Crystal record: HfTiCN (P-6m2)

HfTiCN was built from HfTiN2 (P-6m2; itself made from HfN by substitution) by making a 2 + 2 superlattice of N and C (0001) planes.

VASP relaxed the cell in LDA, with PBE PAW potentials (C, N, Ti_sv, Hf_pv), a 520 eV cutoff, Gaussian smearing of 0.1 eV. A copy was also relaxed with the machine-learned potential MACE-MPA-0.

Computing times, on virtual CPUs of a shared server
Method | k-points | One run
LDA (VASP) | 13×13×4 | 2.4 min on 2 CPUs
MACE-MPA-0 | n/a | under 1 s on 1 CPU
One run is the wall time to compute the 8-atom cell from scratch, at fixed geometry with those k-points, plus any analysis of its bands, orbitals and charges, which differs between methods.

The formation energy's elemental references include diamond-cubic C. The density of states is a broadened average over interpolated bands, and can be 20% or more from the value at the Fermi level itself.

data_HfTiCN
_symmetry_space_group_name_H-M 'P-6m2'
_symmetry_Int_Tables_number 187
_cell_length_a 3.061
_cell_length_b 3.061
_cell_length_c 10.407
_cell_angle_alpha 90
_cell_angle_beta 90
_cell_angle_gamma 120
loop_
_atom_site_label
_atom_site_fract_x
_atom_site_fract_y
_atom_site_fract_z
C1 0 0 0.3658
N1 0 0 0.1266
Ti1 0.6667 0.3333 0.2538
Hf1 0.3333 0.6667 0
Hf2 0.3333 0.6667 0.5

Formation energy (eV/atom): LDA gives −1.404, MACE-MPA-0 gives −1.238
Volume per atom (Å³): LDA gives 10.56, MACE-MPA-0 gives 11.15
Bulk modulus (GPa): MACE-MPA-0 gives 238
Density of states within 0.4 eV of E_F (states/eV per atom): LDA gives 0.26

It has no band gap in LDA, and the states at the Fermi level are mainly Ti d and Hf d.

At 0 K, MACE-MPA-0 finds no imaginary vibration in a supercell of 32 atoms.